Relaxed structures: HgZnTe2

In HgZnTe2, one Te atom in 16 (next to 4 Hg) was replaced by Cl or Sb. All runs used one cell of 32 atoms, in which the atoms and the lattice relaxed.

HgZnTe2 (P3m1), relaxed in r2SCAN (VASP):
{"group": "P3m1", "cell": {"a": 4.469, "c": 14.798}, "sites": [["Hg", "1b", "1/3", "2/3", 0.9958], ["Hg", "1c", "2/3", "1/3", 0.2608], ["Te", "1b", "1/3", "2/3", 0.1858], ["Te", "1b", "1/3", "2/3", 0.6866], ["Te", "1c", "2/3", "1/3", 0.4516], ["Te", "1c", "2/3", "1/3", 0.9209], ["Zn", "1b", "1/3", "2/3", 0.5069], ["Zn", "1c", "2/3", "1/3", 0.7417]]}

HgZnTe2 (P3m1), relaxed in vdW-DF2 (VASP):
{"group": "P3m1", "cell": {"a": 4.669, "c": 15.534}, "sites": [["Hg", "1a", 0, 0, 0.2615], ["Hg", "1c", "2/3", "1/3", 0.9956], ["Te", "1a", 0, 0, 0.452], ["Te", "1a", 0, 0, 0.9197], ["Te", "1c", "2/3", "1/3", 0.1853], ["Te", "1c", "2/3", "1/3", 0.6861], ["Zn", "1a", 0, 0, 0.7422], ["Zn", "1c", "2/3", "1/3", 0.5075]]}

Cl substituting for Te (next to 4 Hg) in HgZnTe2 (P3m1), 1 in 16, relaxed in r2SCAN (VASP):
{"group": "P3m1", "cell": {"a": 8.943, "c": 14.9}, "sites": [["Cl", "1a", 0, 0, 0.1868], ["Hg", "1a", 0, 0, 0.9508], ["Hg", "1c", "2/3", "1/3", 0.2673], ["Hg", "3d", 0.1666, 0.3333, 0.2621], ["Hg", "3d", 0.5069, 0.0138, 0.0008], ["Te", "1a", 0, 0, 0.6905], ["Te", "1c", "2/3", "1/3", 0.4552], ["Te", "1c", "2/3", "1/3", 0.9151], ["Te", "3d", 0.0013, 0.5007, 0.6857], ["Te", "3d", 0.1651, 0.3302, 0.453], ["Te", "3d", 0.1746, 0.3491, 0.9226], ["Te", "3d", 0.5018, 0.0035, 0.1878], ["Zn", "1a", 0, 0, 0.5114], ["Zn", "1c", "2/3", "1/3", 0.7364], ["Zn", "3d", 0.0029, 0.5015, 0.5065], ["Zn", "3d", 0.1684, 0.3368, 0.7437]]}

Cl substituting for Te (next to 4 Hg) in HgZnTe2 (P3m1), 1 in 16, relaxed in PBEsol (VASP):
{"group": "P3m1", "cell": {"a": 8.876, "c": 14.81}, "sites": [["Cl", "1a", 0, 0, 0.2025], ["Hg", "1a", 0, 0, 0.9403], ["Hg", "1c", "2/3", "1/3", 0.2659], ["Hg", "3d", 0.1684, 0.3368, 0.2643], ["Hg", "3d", 0.507, 0.014, 0.0007], ["Te", "1a", 0, 0, 0.6899], ["Te", "1c", "2/3", "1/3", 0.4541], ["Te", "1c", "2/3", "1/3", 0.9149], ["Te", "3d", 0.0008, 0.5004, 0.6854], ["Te", "3d", 0.1656, 0.3311, 0.4542], ["Te", "3d", 0.176, 0.352, 0.9212], ["Te", "3d", 0.5014, 0.0029, 0.1878], ["Zn", "1a", 0, 0, 0.5105], ["Zn", "1c", "2/3", "1/3", 0.7359], ["Zn", "3d", 0.0012, 0.5006, 0.5064], ["Zn", "3d", 0.1684, 0.3368, 0.7421]]}

Cl substituting for Te (next to 4 Hg) in HgZnTe2 (P3m1), 1 in 16, relaxed in vdW-DF2 (VASP):
{"group": "P3m1", "cell": {"a": 9.32, "c": 15.629}, "sites": [["Cl", "1a", 0, 0, 0.1774], ["Hg", "1a", 0, 0, 0.9692], ["Hg", "1c", "2/3", "1/3", 0.2706], ["Hg", "3d", 0.1678, 0.3357, 0.2612], ["Hg", "3d", 0.5066, 0.0133, 0.9992], ["Te", "1a", 0, 0, 0.689], ["Te", "1c", "2/3", "1/3", 0.4571], ["Te", "1c", "2/3", "1/3", 0.913], ["Te", "3d", 0.0023, 0.5012, 0.6857], ["Te", "3d", 0.165, 0.3299, 0.4523], ["Te", "3d", 0.1725, 0.3449, 0.922], ["Te", "3d", 0.5031, 0.0062, 0.1863], ["Zn", "1a", 0, 0, 0.5114], ["Zn", "1c", "2/3", "1/3", 0.7354], ["Zn", "3d", 0.0032, 0.5016, 0.5078], ["Zn", "3d", 0.1668, 0.3337, 0.7445]]}

Cl substituting for Te (next to 4 Hg) in HgZnTe2 (P3m1), 1 in 16, relaxed in HSE06 (VASP):
{"group": "P3m1", "cell": {"a": 8.974, "c": 14.927}, "sites": [["Cl", "1a", 0, 0, 0.1974], ["Hg", "1a", 0, 0, 0.9472], ["Hg", "1c", "2/3", "1/3", 0.2636], ["Hg", "3d", 0.1674, 0.3348, 0.2617], ["Hg", "3d", 0.5059, 0.0119, 0.001], ["Te", "1a", 0, 0, 0.6898], ["Te", "1c", "2/3", "1/3", 0.4521], ["Te", "1c", "2/3", "1/3", 0.9185], ["Te", "3d", 0.1656, 0.3312, 0.4523], ["Te", "3d", 0.1743, 0.3487, 0.9229], ["Te", "3d", 0.5, 0, 0.6859], ["Te", "3d", 0.5012, 0.0024, 0.1881], ["Zn", "1a", 0, 0, 0.5097], ["Zn", "1c", "2/3", "1/3", 0.7388], ["Zn", "3d", 0.0013, 0.5006, 0.5062], ["Zn", "3d", 0.1684, 0.3368, 0.743]]}

Cl substituting for Te (next to 4 Hg) in HgZnTe2 (P3m1), 1 in 16, relaxed in LDA (SIESTA):
{"group": "P3m1", "cell": {"a": 8.794, "c": 14.582}, "sites": [["Cl", "1a", 0, 0, 0.1629], ["Hg", "1a", 0, 0, 0.973], ["Hg", "1c", "2/3", "1/3", 0.2599], ["Hg", "3d", 0.1551, 0.3101, 0.2587], ["Hg", "3d", 0.5059, 0.0118, 0.0022], ["Te", "1a", 0, 0, 0.6941], ["Te", "1c", "2/3", "1/3", 0.4513], ["Te", "1c", "2/3", "1/3", 0.9171], ["Te", "3d", 0.0021, 0.501, 0.6862], ["Te", "3d", 0.0039, 0.5019, 0.1906], ["Te", "3d", 0.1639, 0.3279, 0.4512], ["Te", "3d", 0.1729, 0.3457, 0.9253], ["Zn", "1a", 0, 0, 0.5147], ["Zn", "1c", "2/3", "1/3", 0.7355], ["Zn", "3d", 0.0014, 0.5007, 0.505], ["Zn", "3d", 0.1679, 0.3358, 0.7447]]}

Sb substituting for Te (next to 4 Hg) in HgZnTe2 (P3m1), 1 in 16, relaxed in r2SCAN (VASP):
{"group": "P3m1", "cell": {"a": 8.894, "c": 14.86}, "sites": [["Hg", "1a", 0, 0, 0.0026], ["Hg", "1c", "2/3", "1/3", 0.2519], ["Hg", "3d", 0.0039, 0.5019, 0.9966], ["Hg", "3d", 0.1588, 0.3176, 0.2632], ["Sb", "1a", 0, 0, 0.1841], ["Te", "1a", 0, 0, 0.6864], ["Te", "1c", "2/3", "1/3", 0.4461], ["Te", "1c", "2/3", "1/3", 0.9231], ["Te", "3d", 0.0073, 0.5037, 0.1858], ["Te", "3d", 0.1654, 0.3308, 0.9191], ["Te", "3d", 0.1674, 0.3348, 0.4527], ["Te", "3d", 0.5008, 0.0017, 0.686], ["Zn", "1a", 0, 0, 0.5074], ["Zn", "1c", "2/3", "1/3", 0.7447], ["Zn", "3d", 0.1672, 0.3344, 0.741], ["Zn", "3d", 0.5019, 0.0039, 0.5069]]}

Sb substituting for Te (next to 4 Hg) in HgZnTe2 (P3m1), 1 in 16, relaxed in PBEsol (VASP):
{"group": "P3m1", "cell": {"a": 8.827, "c": 14.724}, "sites": [["Hg", "1a", 0, 0, 0.0021], ["Hg", "1c", "2/3", "1/3", 0.2524], ["Hg", "3d", 0.0039, 0.5019, 0.9965], ["Hg", "3d", 0.1598, 0.3195, 0.263], ["Sb", "1a", 0, 0, 0.1845], ["Te", "1a", 0, 0, 0.6866], ["Te", "1c", "2/3", "1/3", 0.446], ["Te", "1c", "2/3", "1/3", 0.9237], ["Te", "3d", 0.0072, 0.5036, 0.1859], ["Te", "3d", 0.1653, 0.3307, 0.9195], ["Te", "3d", 0.1674, 0.3348, 0.4527], ["Te", "3d", 0.5009, 0.0018, 0.6861], ["Zn", "1a", 0, 0, 0.507], ["Zn", "1c", "2/3", "1/3", 0.7447], ["Zn", "3d", 0.1672, 0.3345, 0.7408], ["Zn", "3d", 0.5019, 0.0038, 0.5065]]}

Sb substituting for Te (next to 4 Hg) in HgZnTe2 (P3m1), 1 in 16, relaxed in vdW-DF2 (VASP):
{"group": "P3m1", "cell": {"a": 9.292, "c": 15.617}, "sites": [["Hg", "1a", 0, 0, 0.999], ["Hg", "1c", "2/3", "1/3", 0.2465], ["Hg", "3d", 0.0024, 0.5012, 0.9972], ["Hg", "3d", 0.1563, 0.3127, 0.2666], ["Sb", "1a", 0, 0, 0.1813], ["Te", "1a", 0, 0, 0.6866], ["Te", "1c", "2/3", "1/3", 0.4445], ["Te", "1c", "2/3", "1/3", 0.9212], ["Te", "3d", 0.0106, 0.5053, 0.1854], ["Te", "3d", 0.1663, 0.3326, 0.9176], ["Te", "3d", 0.1674, 0.3347, 0.4546], ["Te", "3d", 0.5009, 0.0018, 0.6855], ["Zn", "1a", 0, 0, 0.5094], ["Zn", "1c", "2/3", "1/3", 0.7442], ["Zn", "3d", 0.1672, 0.3345, 0.7411], ["Zn", "3d", 0.5038, 0.0075, 0.5078]]}

Sb substituting for Te (next to 4 Hg) in HgZnTe2 (P3m1), 1 in 16, relaxed in HSE06 (VASP):
{"group": "P3m1", "cell": {"a": 8.924, "c": 14.853}, "sites": [["Hg", "1a", 0, 0, 0.0029], ["Hg", "1c", "2/3", "1/3", 0.2531], ["Hg", "3d", 0.0036, 0.5018, 0.9959], ["Hg", "3d", 0.1602, 0.3204, 0.2613], ["Sb", "1a", 0, 0, 0.1849], ["Te", "1a", 0, 0, 0.6866], ["Te", "1c", "2/3", "1/3", 0.4461], ["Te", "1c", "2/3", "1/3", 0.9247], ["Te", "3d", 0.0056, 0.5028, 0.1859], ["Te", "3d", 0.1654, 0.3307, 0.9213], ["Te", "3d", 0.1673, 0.3347, 0.4512], ["Te", "3d", 0.5007, 0.0014, 0.6864], ["Zn", "1a", 0, 0, 0.5065], ["Zn", "1c", "2/3", "1/3", 0.7448], ["Zn", "3d", 0.1671, 0.3341, 0.7418], ["Zn", "3d", 0.5014, 0.0028, 0.5062]]}

Sb substituting for Te (next to 4 Hg) in HgZnTe2 (P3m1), 1 in 16, relaxed in LDA (SIESTA):
{"group": "P3m1", "cell": {"a": 8.796, "c": 14.598}, "sites": [["Hg", "1a", 0, 0, 0.9987], ["Hg", "1c", "2/3", "1/3", 0.2508], ["Hg", "3d", 0.0044, 0.5022, 0.9968], ["Hg", "3d", 0.159, 0.318, 0.2629], ["Sb", "1a", 0, 0, 0.1824], ["Te", "1a", 0, 0, 0.6877], ["Te", "1c", "2/3", "1/3", 0.4443], ["Te", "1c", "2/3", "1/3", 0.926], ["Te", "3d", 0.0085, 0.5042, 0.187], ["Te", "3d", 0.166, 0.332, 0.9198], ["Te", "3d", 0.1674, 0.3348, 0.453], ["Te", "3d", 0.5013, 0.0027, 0.6867], ["Zn", "1a", 0, 0, 0.5076], ["Zn", "1c", "2/3", "1/3", 0.7457], ["Zn", "3d", 0.1675, 0.335, 0.7397], ["Zn", "3d", 0.5024, 0.0049, 0.5063]]}
